Relaxed structures: GaAl2

One point defect at a time was put into GaAl2: Al vacancy (site 2 of 2); Al-on-Ga antisite. The perfect cell has 36 atoms. Its lattice was held, and the atoms relaxed.

A neutral Al vacancy (site 2 of 2) in GaAl2 (C2/c), 36-atom cell, relaxed in PBEsol (GPAW):
35
Lattice="-7.4892 -4.3449 -0.0575 7.4892 -4.3449 0.0575 -0.7607 4.3449 9.23" pbc="T T T"
Al -2.9 -6.513 1.143
Ga -2.907 -3.584 1.137
Ga -0.344 -7.925 1.219
Al 2.088 -6.54 1.199
Al -0.401 -5.066 1.154
Al -5.425 -5.029 1.166
Al 4.621 -5.041 1.201
Ga 2.089 -3.606 1.195
Al -0.394 -2.178 1.15
Al -1.216 -3.636 3.45
Al -3.685 -2.151 3.434
Al -1.254 -6.496 3.455
Ga 1.275 -5.257 3.473
Al 3.766 -3.636 3.497
Al 1.275 -2.188 3.473
Ga -1.117 -0.707 3.454
Ga 3.667 -0.707 3.493
Al -2.071 -5.041 5.746
Ga -4.595 -3.58 5.67
Al -2.039 -2.168 5.746
Al -4.538 -0.721 5.735
Al 0.486 -0.684 5.723
Al 0.462 2.15 5.748
Ga 0.461 -3.606 5.751
Al 2.944 -2.178 5.796
Ga -2.032 0.761 5.752
Al -0.342 -2.163 8.054
Ga -2.85 -0.763 8.059
Ga 2.148 -0.751 8.116
Al -5.35 0.707 8.05
Al -0.349 0.707 8.069
Al 4.639 0.72 8.117
Al -2.85 2.182 8.059
Al 2.132 2.182 8.122
Ga -0.359 3.594 8.061

A neutral Al-on-Ga antisite in GaAl2 (C2/c), 36-atom cell, relaxed in PBEsol (GPAW):
36
Lattice="-7.4892 -4.3449 -0.0575 7.4892 -4.3449 0.0575 -0.7607 4.3449 9.23" pbc="T T T"
Ga -0.41 -7.934 1.145
Al -5.402 -5.055 1.116
Ga -2.902 -3.583 1.141
Al -0.407 -2.17 1.144
Al 2.082 -6.517 1.176
Al -0.401 -5.059 1.156
Al 4.587 -5.053 1.188
Ga 2.081 -3.595 1.183
Al 4.586 -2.173 1.195
Al -6.214 -3.617 3.416
Al -3.731 -2.162 3.435
Al -1.208 -6.507 3.454
Al 1.275 -5.084 3.473
Al -1.216 -3.637 3.453
Al 3.766 -3.637 3.493
Al 1.275 -2.168 3.473
Ga -1.221 -0.76 3.451
Ga 3.771 -0.76 3.495
Ga -4.529 -3.589 5.744
Al -7.021 -2.172 5.713
Al -4.538 -0.714 5.733
Ga -2.037 0.762 5.748
Al -2.037 -5.053 5.759
Ga 0.469 -3.595 5.763
Al -2.036 -2.173 5.751
Al 2.957 -2.17 5.803
Al 0.463 -0.71 5.773
Al -5.347 0.705 8.044
Al -0.353 -2.178 8.07
Ga -2.85 -0.76 8.059
Ga 2.141 -0.764 8.105
Al -0.353 0.705 8.075
Al 4.639 0.71 8.117
Al -2.85 2.168 8.059
Al 2.142 2.167 8.106
Ga -0.352 3.581 8.071
